Trigonal CaB2O3F2 from first principles

This crystal was derived from PbB2O3F2 (P31m) by replacing Pb by Sr, then replacing Sr by Ca.

How was it computed?
We optimised the atoms and lattice with plane-wave HSE06 in VASP, keeping the symmetry. We then ran RPA@r2SCAN (VASP) on the result. For comparison we relaxed it with r2SCAN (VASP).

Computing times, on virtual CPUs of a shared AMD EPYC server
Method | k-points | One run
HSE06 (VASP) | 3×3×3 | 4.1 min on 1 CPU
r2SCAN (VASP) | 7×7×6 | 2.7 min on 1 CPU
DD-RSH-CAM (VASP) | 4×4×3 | 2.7 min on 4 CPUs
RPA@r2SCAN (VASP) | n/a | 23 min on 8 CPUs
HSE06+BSE (VASP) | 7×7×6 | 8.2 min on 16 CPUs
One run is the wall time to compute the 8-atom cell from scratch, at fixed geometry with those k-points, plus any analysis of its bands, orbitals and charges, which differs between methods. One run of DD-RSH-CAM (VASP) leaves out the run for its permittivity. Semilocal runs correct the energies, forces and stresses of HSE06 (VASP) for a coarse k-mesh, and a single run's time leaves them out. The time of a method with +BSE in its name includes its semilocal bands and screening, but not the run whose gap it borrows. The RPA's time for a cell covers about twenty starts of its program, on the primitive cell and several k-meshes, which count as one run.

The RPA's numerical error is about 5 meV per atom in a crystal with a clear gap and 15 in one without, or at times three times that, so it doesn't resolve smaller differences. The HSE06 k-mesh is coarse, which can put its gap about 0.1 eV off.

What does the calculation predict?
Property | HSE06 | r2SCAN | RPA@r2SCAN
Band gap (eV) | 8.64 | 7.78 | n/a
Formation energy (eV/atom) | −3.050 | −3.157 | −3.140
Volume per atom (Å³) | 9.45 | 9.25 | n/a
Bulk modulus (GPa) | 77 | 91 | n/a
Harmonic-mean hole mass (m_e) | n/a | 1.66 | n/a

In HSE06 the gap is indirect; the conduction edge is mainly Ca s, O s and F s. The hybrid DD-RSH-CAM in the program VASP disagrees on the band gap, giving 11.23 eV. TASK in the program GPAW has no result, as it didn't converge within the allowed steps. Excitons were added by the Bethe-Salpeter equation (HSE06+BSE, in VASP), on PBEsol bands moved rigidly to the gap of HSE06. In tests, such excitons' binding energies lay up to 35% above those of published calculations. The ions are held still. In a polar crystal their screening weakens the real binding, at times severalfold if it is well under 1 eV. The equation's k-mesh and limited bands can put its refractive index 5% off, or 10% near the absorption edge. HSE06's gap is often 1 to 3 eV too narrow in a wide-gap crystal, and about 1 eV in a thin film, which puts the excitons too low by as much, and an index up to 15% too high. In HSE06+BSE, the lowest direct exciton's binding energy is 1.23 eV, the lowest bright exciton's energy is 7.78 eV and the mean refractive index at 589 nm is 1.66. The binding energy counts from the smallest direct gap, and that exciton is dark or weak.

What is known of its stability?
At 0 K, PBEsol in the program VASP finds no imaginary vibration at the zone centre, though the machine-learned potential SevenNet-0 finds it unstable against strain.

Where are the atoms?
The crystal is trigonal (P31m). Its primitive cell in extended XYZ format, in Å:
8
Lattice="4.4071 0 0 -2.2036 3.8167 0 0 0 4.4955" pbc="T T T"
B 0 2.544 2.033
B 2.204 1.272 2.033
O 1.673 0 1.623
O -0.837 1.449 1.623
O 1.367 2.368 1.623
F 0 2.544 3.541
F 2.204 1.272 3.541
Ca 0 0 4.453